Relaxed structures: KBiS2

In KBiS2, every K atom was replaced by Rb or Ag. Each began in the structure of KBiS2, and the atoms and the lattice relaxed within its symmetry.

KBiS2 (R-3m), relaxed in PBEsol (VASP):
{"group": "R-3m", "cell": {"a": 4.09, "c": 22.031}, "sites": [["Bi", "3a", 0, 0, 0], ["K", "3b", 0, 0, 0.5], ["S", "6c", 0, 0, 0.2622]]}

KBiS2 (R-3m), relaxed in optB88-vdW (CP2K):
{"group": "R-3m", "cell": {"a": 4.178, "c": 22.117}, "sites": [["Bi", "3a", 0, 0, 0], ["K", "3b", 0, 0, 0.5], ["S", "6c", 0, 0, 0.2608]]}

RbBiS2 (R-3m), relaxed in optB88-vdW (CP2K):
{"group": "R-3m", "cell": {"a": 4.216, "c": 23.069}, "sites": [["Bi", "3a", 0, 0, 0], ["Rb", "3b", 0, 0, 0.5], ["S", "6c", 0, 0, 0.2646]]}

AgBiS2 (R-3m), unstable to distortion according to a learned potential, relaxed in PBEsol (VASP):
{"group": "R-3m", "cell": {"a": 3.989, "c": 18.482}, "sites": [["Ag", "3b", 0, 0, 0.5], ["Bi", "3a", 0, 0, 0], ["S", "6c", 0, 0, 0.2446]]}

AgBiS2 (R-3m), unstable to distortion according to a learned potential, relaxed in optB88-vdW (CP2K):
{"group": "R-3m", "cell": {"a": 4.09, "c": 19.161}, "sites": [["Ag", "3b", 0, 0, 0.5], ["Bi", "3a", 0, 0, 0], ["S", "6c", 0, 0, 0.2464]]}

AgBiS2 (R-3m), held on the lattice of KBiS2, relaxed in PBEsol (VASP):
{"group": "R-3m", "cell": {"a": 4.09, "c": 22.032}, "sites": [["Ag", "3b", 0, 0, 0.5], ["Bi", "3a", 0, 0, 0], ["S", "6c", 0, 0, 0.2553]]}

AgBiS2 (R-3m), held on the lattice of KBiS2, relaxed in optB88-vdW (CP2K):
{"group": "R-3m", "cell": {"a": 4.178, "c": 22.117}, "sites": [["Ag", "3b", 0, 0, 0.5], ["Bi", "3a", 0, 0, 0], ["S", "6c", 0, 0, 0.255]]}
